Relaxed structures: ZnSiO3

A uniaxial stress strained ZnSiO3 along [11-20]. Positive strain is tensile. Indices refer to the conventional cell of the ordered crystal (R32). The atoms and the rest of the lattice relaxed, so that the only stress is the imposed one.

ZnSiO3 (R32), +1.5% uniaxial strain along [11-20], relaxed in PBEsol (VASP):
{"group": "C2", "cell": {"a": 8.442, "b": 4.99, "c": 5.117, "beta": 123.81}, "sites": [["O", "2a", 0, 0.3639, 0], ["O", "2b", 0, 0.2338, 0.5], ["O", "4c", 0.1365, 0.6331, 0.503], ["O", "4c", 0.1777, 0.822, 0.9969], ["Si", "4c", 0.1007, 0.5002, 0.8032], ["Zn", "4c", 0.1098, 0.9959, 0.3388]]}

ZnSiO3 (R32), +3% uniaxial strain along [11-20], relaxed in PBEsol (VASP):
{"group": "C2", "cell": {"a": 8.376, "b": 5.063, "c": 5.118, "beta": 123.95}, "sites": [["O", "2a", 0, 0.3693, 0], ["O", "2b", 0, 0.2362, 0.5], ["O", "4c", 0.1385, 0.6317, 0.506], ["O", "4c", 0.176, 0.8235, 0.9938], ["Si", "4c", 0.1005, 0.5002, 0.8036], ["Zn", "4c", 0.1079, 0.9918, 0.3415]]}

ZnSiO3 (R32), +4.5% uniaxial strain along [11-20], relaxed in PBEsol (VASP):
{"group": "C2", "cell": {"a": 8.318, "b": 5.137, "c": 5.12, "beta": 124.11}, "sites": [["O", "2a", 0, 0.375, 0], ["O", "2b", 0, 0.2385, 0.5], ["O", "4c", 0.1404, 0.6301, 0.5089], ["O", "4c", 0.1746, 0.8251, 0.9908], ["Si", "4c", 0.1004, 0.5001, 0.8039], ["Zn", "4c", 0.1064, 0.9879, 0.3448]]}

ZnSiO3 (R32), +4.5% uniaxial strain along [11-20], other dimensions held, relaxed in PBEsol (VASP):
{"group": "C2", "cell": {"a": 8.515, "b": 5.137, "c": 5.118, "beta": 123.68}, "sites": [["O", "2a", 0, 0.3723, 0], ["O", "2b", 0, 0.2369, 0.5], ["O", "4c", 0.1371, 0.6304, 0.5051], ["O", "4c", 0.1774, 0.8236, 0.9953], ["Si", "4c", 0.1013, 0.5002, 0.8048], ["Zn", "4c", 0.1112, 0.9912, 0.3479]]}
